Relaxed structures: InAl5As2Sb4

In InAl5As2Sb4, one Sb atom in 12 (site 3 of 4) was replaced by Si, Se or Sn. All runs used one cell of 36 atoms, in which the atoms and the lattice relaxed.

InAl5As2Sb4 (P3m1), relaxed in r2SCAN:
{"group": "P3m1", "cell": {"a": 4.293, "c": 21.103}, "sites": [["Al", "1a", 0, 0, 0.4998], ["Al", "1b", "1/3", "2/3", 0.3491], ["Al", "1b", "1/3", "2/3", 0.8213], ["Al", "1c", "2/3", "1/3", 0.1788], ["Al", "1c", "2/3", "1/3", 0.6506], ["As", "1a", 0, 0, 0.3829], ["As", "1c", "2/3", "1/3", 0.5337], ["In", "1a", 0, 0, 0.9981], ["Sb", "1a", 0, 0, 0.865], ["Sb", "1b", "1/3", "2/3", 0.2226], ["Sb", "1b", "1/3", "2/3", 0.6949], ["Sb", "1c", "2/3", "1/3", 0.0532]]}

InAl5As2Sb4 (P3m1), relaxed in PBEsol:
{"group": "P3m1", "cell": {"a": 4.28, "c": 21.036}, "sites": [["Al", "1a", 0, 0, 0.5003], ["Al", "1b", "1/3", "2/3", 0.1788], ["Al", "1b", "1/3", "2/3", 0.6502], ["Al", "1c", "2/3", "1/3", 0.3496], ["Al", "1c", "2/3", "1/3", 0.8209], ["As", "1a", 0, 0, 0.6174], ["As", "1c", "2/3", "1/3", 0.4668], ["In", "1a", 0, 0, 0.0022], ["Sb", "1a", 0, 0, 0.1349], ["Sb", "1b", "1/3", "2/3", 0.3051], ["Sb", "1b", "1/3", "2/3", 0.777], ["Sb", "1c", "2/3", "1/3", 0.9467]]}

Si substituting for Sb (site 3 of 4) in InAl5As2Sb4 (P3m1), 1 in 12, relaxed in r2SCAN:
{"group": "P31m", "cell": {"a": 7.366, "c": 21.138}, "sites": [["Al", "1a", 0, 0, 0.1901], ["Al", "1a", 0, 0, 0.649], ["Al", "2b", "1/3", "2/3", 0.1809], ["Al", "2b", "1/3", "2/3", 0.6491], ["Al", "3c", 0, 0.3329, 0.4981], ["Al", "3c", 0, 0.6665, 0.8207], ["Al", "3c", 0, 0.6891, 0.3468], ["As", "3c", 0, 0.3337, 0.6154], ["As", "3c", 0, 0.6673, 0.4642], ["In", "3c", 0, 0.3318, 0.0059], ["Sb", "1a", 0, 0, 0.7759], ["Sb", "2b", "1/3", "2/3", 0.3062], ["Sb", "2b", "1/3", "2/3", 0.7759], ["Sb", "3c", 0, 0.3284, 0.1376], ["Sb", "3c", 0, 0.6656, 0.9465], ["Si", "1a", 0, 0, 0.3056]]}

Si substituting for Sb (site 3 of 4) in InAl5As2Sb4 (P3m1), 1 in 12, relaxed in PBEsol:
{"group": "P31m", "cell": {"a": 7.343, "c": 21.072}, "sites": [["Al", "1a", 0, 0, 0.1901], ["Al", "1a", 0, 0, 0.6489], ["Al", "2b", "1/3", "2/3", 0.181], ["Al", "2b", "1/3", "2/3", 0.649], ["Al", "3c", 0, 0.3327, 0.4979], ["Al", "3c", 0, 0.6665, 0.8208], ["Al", "3c", 0, 0.6891, 0.3467], ["As", "3c", 0, 0.3337, 0.6154], ["As", "3c", 0, 0.667, 0.4643], ["In", "3c", 0, 0.3317, 0.0059], ["Sb", "1a", 0, 0, 0.7758], ["Sb", "2b", "1/3", "2/3", 0.3063], ["Sb", "2b", "1/3", "2/3", 0.7758], ["Sb", "3c", 0, 0.3281, 0.1375], ["Sb", "3c", 0, 0.6654, 0.9466], ["Si", "1a", 0, 0, 0.3056]]}

Se substituting for Sb (site 3 of 4) in InAl5As2Sb4 (P3m1), 1 in 12, relaxed in r2SCAN:
{"group": "P31m", "cell": {"a": 7.447, "c": 20.938}, "sites": [["Al", "1a", 0, 0, 0.1837], ["Al", "1a", 0, 0, 0.6479], ["Al", "2b", "1/3", "2/3", 0.1791], ["Al", "2b", "1/3", "2/3", 0.6488], ["Al", "3c", 0, 0.3336, 0.4986], ["Al", "3c", 0, 0.6667, 0.8204], ["Al", "3c", 0, 0.6715, 0.3493], ["As", "3c", 0, 0.3347, 0.6162], ["As", "3c", 0, 0.6703, 0.4656], ["In", "3c", 0, 0.3307, 0.0026], ["Sb", "1a", 0, 0, 0.7764], ["Sb", "2b", "1/3", "2/3", 0.3055], ["Sb", "2b", "1/3", "2/3", 0.7768], ["Sb", "3c", 0, 0.3304, 0.1377], ["Sb", "3c", 0, 0.665, 0.9476], ["Se", "1a", 0, 0, 0.3072]]}

Se substituting for Sb (site 3 of 4) in InAl5As2Sb4 (P3m1), 1 in 12, relaxed in PBEsol:
{"group": "P31m", "cell": {"a": 7.428, "c": 20.852}, "sites": [["Al", "1a", 0, 0, 0.1838], ["Al", "1a", 0, 0, 0.6473], ["Al", "2b", "1/3", "2/3", 0.179], ["Al", "2b", "1/3", "2/3", 0.6486], ["Al", "3c", 0, 0.3339, 0.4985], ["Al", "3c", 0, 0.6668, 0.8204], ["Al", "3c", 0, 0.6725, 0.3492], ["As", "3c", 0, 0.3348, 0.6166], ["As", "3c", 0, 0.6703, 0.4661], ["In", "3c", 0, 0.3302, 0.0026], ["Sb", "1a", 0, 0, 0.7762], ["Sb", "2b", "1/3", "2/3", 0.3055], ["Sb", "2b", "1/3", "2/3", 0.7768], ["Sb", "3c", 0, 0.3303, 0.1374], ["Sb", "3c", 0, 0.6645, 0.9478], ["Se", "1a", 0, 0, 0.3072]]}

Sn substituting for Sb (site 3 of 4) in InAl5As2Sb4 (P3m1), 1 in 12, relaxed in r2SCAN:
{"group": "P31m", "cell": {"a": 7.403, "c": 21.251}, "sites": [["Al", "1a", 0, 0, 0.1805], ["Al", "1a", 0, 0, 0.6502], ["Al", "2b", "1/3", "2/3", 0.1799], ["Al", "2b", "1/3", "2/3", 0.6501], ["Al", "3c", 0, 0.3327, 0.5002], ["Al", "3c", 0, 0.6668, 0.8202], ["Al", "3c", 0, 0.671, 0.3503], ["As", "3c", 0, 0.333, 0.6168], ["As", "3c", 0, 0.6651, 0.4669], ["In", "3c", 0, 0.3353, 0.0036], ["Sb", "1a", 0, 0, 0.7762], ["Sb", "2b", "1/3", "2/3", 0.3055], ["Sb", "2b", "1/3", "2/3", 0.7763], ["Sb", "3c", 0, 0.333, 0.1349], ["Sb", "3c", 0, 0.6681, 0.9454], ["Sn", "1a", 0, 0, 0.304]]}

Sn substituting for Sb (site 3 of 4) in InAl5As2Sb4 (P3m1), 1 in 12, relaxed in PBEsol:
{"group": "P31m", "cell": {"a": 7.379, "c": 21.183}, "sites": [["Al", "1a", 0, 0, 0.1804], ["Al", "1a", 0, 0, 0.6502], ["Al", "2b", "1/3", "2/3", 0.1798], ["Al", "2b", "1/3", "2/3", 0.65], ["Al", "3c", 0, 0.3325, 0.5001], ["Al", "3c", 0, 0.6668, 0.8203], ["Al", "3c", 0, 0.6711, 0.3503], ["As", "3c", 0, 0.333, 0.6169], ["As", "3c", 0, 0.665, 0.4672], ["In", "3c", 0, 0.3357, 0.0036], ["Sb", "1a", 0, 0, 0.7761], ["Sb", "2b", "1/3", "2/3", 0.3056], ["Sb", "2b", "1/3", "2/3", 0.7762], ["Sb", "3c", 0, 0.333, 0.1347], ["Sb", "3c", 0, 0.6685, 0.9455], ["Sn", "1a", 0, 0, 0.3039]]}
